Relaxed structures: Zr3WRu2Si3

Biaxial strain was applied to Zr3WRu2Si3 in the (001) plane. Positive strain is tensile. Indices refer to the conventional cell of the ordered crystal (Amm2). On the hexagonal axes of the simpler crystal in which Ru and W aren't told apart, (001) is of the type {11-20}. The atoms and the rest of the lattice relaxed, so that the only stress is the imposed one.

Zr3WRu2Si3 (Amm2), -1.5% biaxial strain in the (001) plane, relaxed in PBE (ABINIT):
{"group": "Amm2", "cell": {"a": 3.482, "b": 11.708, "c": 7.05}, "sites": [["Ru", "4d", 0, 0.1249, 0.8747], ["Si", "2b", 0.5, 0, 0.9914], ["Si", "4d", 0, 0.1682, 0.5004], ["W", "2a", 0, 0, 0.2487], ["Zr", "2b", 0.5, 0, 0.5926], ["Zr", "4e", 0.5, 0.2026, 0.2086]]}

Zr3WRu2Si3 (Amm2), +1.5% biaxial strain in the (001) plane, relaxed in PBE (ABINIT):
{"group": "Amm2", "cell": {"a": 3.588, "b": 12.064, "c": 6.893}, "sites": [["Ru", "4d", 0, 0.1239, 0.1236], ["Si", "2b", 0.5, 0, 0.0081], ["Si", "4d", 0, 0.1672, 0.4978], ["W", "2a", 0, 0, 0.7505], ["Zr", "2b", 0.5, 0, 0.4111], ["Zr", "4e", 0.5, 0.2033, 0.7938]]}

Zr3WRu2Si3 (Amm2), +3% biaxial strain in the (001) plane, relaxed in PBE (ABINIT):
{"group": "Amm2", "cell": {"a": 3.641, "b": 12.243, "c": 6.82}, "sites": [["Ru", "4d", 0, 0.1234, 0.1226], ["Si", "2b", 0.5, 0, 0.0073], ["Si", "4d", 0, 0.1666, 0.4972], ["W", "2a", 0, 0, 0.75], ["Zr", "2b", 0.5, 0, 0.4125], ["Zr", "4e", 0.5, 0.2036, 0.7953]]}

Zr3WRu2Si3 (Amm2), +3% biaxial strain in the (001) plane, other dimensions held, relaxed in PBE (ABINIT):
{"group": "Amm2", "cell": {"a": 3.641, "b": 12.243, "c": 6.969}, "sites": [["Ru", "4d", 0, 0.1234, 0.1228], ["Si", "2b", 0.5, 0, 0.0079], ["Si", "4d", 0, 0.1669, 0.4978], ["W", "2a", 0, 0, 0.7509], ["Zr", "2b", 0.5, 0, 0.4115], ["Zr", "4e", 0.5, 0.203, 0.7943]]}
